Relaxed structures: Al2Cu

In Al2Cu, every Al atom was replaced by Ru, In or Sn. Each began in the structure of Al2Cu, and the atoms and the lattice relaxed within its symmetry.

Ru2Cu (Fm-3m), unstable to distortion according to a learned potential, relaxed in PBEsol (VASP):
{"group": "Fm-3m", "cell": {"a": 5.579}, "sites": [["Cu", "4b", 0, 0, 0.5], ["Ru", "8c", 0.25, 0.25, 0.25]]}

In2Cu (Fm-3m), relaxed in PBEsol (VASP):
{"group": "Fm-3m", "cell": {"a": 6.263}, "sites": [["Cu", "4b", 0, 0, 0.5], ["In", "8c", 0.25, 0.25, 0.25]]}

Ru2Cu (Fm-3m), held on the lattice of Al2Cu, relaxed in PBEsol (VASP):
{"group": "Fm-3m", "cell": {"a": 5.729}, "sites": [["Cu", "4b", 0, 0, 0.5], ["Ru", "8c", 0.25, 0.25, 0.25]]}
